Relaxed structures: Hf2SeTe3

In Hf2SeTe3, one Te atom in 12 (site 3 of 3) was replaced by As, Sb or Bi. All runs used one cell of 24 atoms, in which the atoms and the lattice relaxed.

As substituting for Te (site 3 of 3) in Hf2SeTe3 (P3m1), 1 in 12, relaxed in r2SCAN+rVV10:
{"group": "P3m1", "cell": {"a": 7.711, "c": 13.894}, "sites": [["As", "1a", 0, 0, 0.3167], ["Hf", "1a", 0, 0, 0.7575], ["Hf", "1b", "1/3", "2/3", 0.2414], ["Hf", "3d", 0.0002, 0.5001, 0.7569], ["Hf", "3d", 0.3657, 0.1828, 0.2369], ["Se", "1a", 0, 0, 0.1387], ["Se", "3d", 0.01, 0.505, 0.1243], ["Te", "1b", "1/3", "2/3", 0.6242], ["Te", "1b", "1/3", "2/3", 0.8892], ["Te", "3d", 0.3324, 0.1662, 0.6246], ["Te", "3d", 0.3334, 0.1667, 0.8899], ["Te", "3d", 0.5006, 0.0012, 0.3782]]}

As substituting for Te (site 3 of 3) in Hf2SeTe3 (P3m1), 1 in 12, relaxed in rVV10:
{"group": "P3m1", "cell": {"a": 7.802, "c": 13.825}, "sites": [["As", "1a", 0, 0, 0.3194], ["Hf", "1a", 0, 0, 0.7568], ["Hf", "1b", "1/3", "2/3", 0.2411], ["Hf", "3d", 0.0001, 0.5001, 0.757], ["Hf", "3d", 0.3662, 0.1831, 0.2369], ["Se", "1a", 0, 0, 0.1362], ["Se", "3d", 0.0102, 0.5051, 0.1218], ["Te", "1b", "1/3", "2/3", 0.6216], ["Te", "1b", "1/3", "2/3", 0.8917], ["Te", "3d", 0.3324, 0.1662, 0.6218], ["Te", "3d", 0.3331, 0.1666, 0.8925], ["Te", "3d", 0.5005, 0.0011, 0.3812]]}

Sb substituting for Te (site 3 of 3) in Hf2SeTe3 (P3m1), 1 in 12, relaxed in r2SCAN+rVV10:
{"group": "P3m1", "cell": {"a": 7.752, "c": 13.784}, "sites": [["Hf", "1a", 0, 0, 0.7562], ["Hf", "1b", "1/3", "2/3", 0.2403], ["Hf", "3d", 0.0005, 0.5002, 0.7543], ["Hf", "3d", 0.3696, 0.1848, 0.2363], ["Sb", "1a", 0, 0, 0.3427], ["Se", "1a", 0, 0, 0.1481], ["Se", "3d", 0.0104, 0.5052, 0.1228], ["Te", "1b", "1/3", "2/3", 0.6211], ["Te", "1b", "1/3", "2/3", 0.8873], ["Te", "3d", 0.3313, 0.1657, 0.6216], ["Te", "3d", 0.3339, 0.1669, 0.8881], ["Te", "3d", 0.5006, 0.0013, 0.3783]]}

Sb substituting for Te (site 3 of 3) in Hf2SeTe3 (P3m1), 1 in 12, relaxed in rVV10:
{"group": "P3m1", "cell": {"a": 7.845, "c": 13.716}, "sites": [["Hf", "1a", 0, 0, 0.7574], ["Hf", "1b", "1/3", "2/3", 0.2399], ["Hf", "3d", 0.0004, 0.5002, 0.7541], ["Hf", "3d", 0.3697, 0.1849, 0.2356], ["Sb", "1a", 0, 0, 0.3468], ["Se", "1a", 0, 0, 0.1465], ["Se", "3d", 0.011, 0.5055, 0.12], ["Te", "1b", "1/3", "2/3", 0.6183], ["Te", "1b", "1/3", "2/3", 0.8894], ["Te", "3d", 0.3304, 0.1652, 0.6192], ["Te", "3d", 0.3344, 0.1672, 0.891], ["Te", "3d", 0.5008, 0.0016, 0.3807]]}

Bi substituting for Te (site 3 of 3) in Hf2SeTe3 (P3m1), 1 in 12, relaxed in r2SCAN+rVV10:
{"group": "P3m1", "cell": {"a": 7.624, "c": 14.054}, "sites": [["Bi", "1a", 0, 0, 0.3914], ["Hf", "1a", 0, 0, 0.7563], ["Hf", "1b", "1/3", "2/3", 0.2393], ["Hf", "3d", 0.0003, 0.5001, 0.755], ["Hf", "3d", 0.335, 0.1675, 0.2304], ["Se", "1a", 0, 0, 0.125], ["Se", "3d", 0.0012, 0.5006, 0.1238], ["Te", "1b", "1/3", "2/3", 0.6231], ["Te", "1b", "1/3", "2/3", 0.8873], ["Te", "3d", 0.0001, 0.5001, 0.3723], ["Te", "3d", 0.3333, 0.1667, 0.6236], ["Te", "3d", 0.3335, 0.1668, 0.8873]]}

Bi substituting for Te (site 3 of 3) in Hf2SeTe3 (P3m1), 1 in 12, relaxed in rVV10:
{"group": "P3m1", "cell": {"a": 7.716, "c": 13.948}, "sites": [["Bi", "1a", 0, 0, 0.3962], ["Hf", "1a", 0, 0, 0.7579], ["Hf", "1b", "1/3", "2/3", 0.2393], ["Hf", "3d", 0.0005, 0.5003, 0.7549], ["Hf", "3d", 0.3367, 0.1683, 0.2295], ["Se", "1a", 0, 0, 0.1231], ["Se", "3d", 0.0012, 0.5006, 0.1204], ["Te", "1b", "1/3", "2/3", 0.62], ["Te", "1b", "1/3", "2/3", 0.8903], ["Te", "3d", 0.3327, 0.1664, 0.6209], ["Te", "3d", 0.334, 0.167, 0.8904], ["Te", "3d", 0.5001, 0.0002, 0.375]]}
